Mn2TiNbO6 (R3)

This crystal was modelled from Mn2TiVO6 (R3; itself made from CrVO3 by substitution) by replacing V by Nb.

We optimised the atoms and lattice with plane-wave PBE, keeping the symmetry. For comparison we relaxed it with the machine-learned potential PET-OMat-S.

Computing times, on virtual CPUs of a shared Intel Xeon (Granite Rapids) server
Method | k-points | One run
PBE | 8×8×8 | 2.9 min on 4 CPUs
HSE06 | 4×4×4 | 5.2 min on 2 CPUs
PET-OMat-S | n/a | 1.4 s on 1 CPU
One run is the wall time to compute the 10-atom cell from scratch, at fixed geometry with those k-points, plus any analysis of its bands, orbitals and charges, which differs between methods.

The density of states is a broadened average over interpolated bands, and can be 20% or more from the value at the Fermi level itself. PBE often misses the gap of magnetic compounds like this one. The formation energy's elemental references include antiferromagnetic fcc Mn. Bulk Mn2TiNbO6 was computed with one antiparallel order, which can lower its symmetry. At its relaxed geometry under PBE, the parallel order ends within 15 meV per magnetic atom, so the true order is left open.

The crystal is trigonal (R3). Its primitive cell in fractional coordinates:
a, b, c = 5.687, 5.687, 5.687 Å; α, β, γ = 54.49°, 54.49°, 54.49°
O 0.4439 0.7258 0.0666
O 0.0666 0.4439 0.7258
O 0.7258 0.0666 0.4439
O 0.9411 0.5531 0.2688
O 0.2688 0.9411 0.5531
O 0.5531 0.2688 0.9411
Ti 0.3514 0.3514 0.3514
Nb 0.6503 0.6503 0.6503
Mn 0.1436 0.1436 0.1436
Mn 0.8553 0.8553 0.8553

Property | Method and value
Formation energy (eV/atom) | PBE gives −2.210
Spin moment per atom (μB) | PBE gives 0.09
Volume per atom (Å³) | PBE gives 11.33, PET-OMat-S gives 11.75
Bulk modulus (GPa) | PET-OMat-S gives 148
Density of states at E_F (states/eV per atom) | PBE gives 0.42

It has no band gap in PBE, and the states at the Fermi level are mainly Ti d and Nb d.

At 0 K, PET-OMat-S finds no imaginary vibration in a supercell of 80 atoms.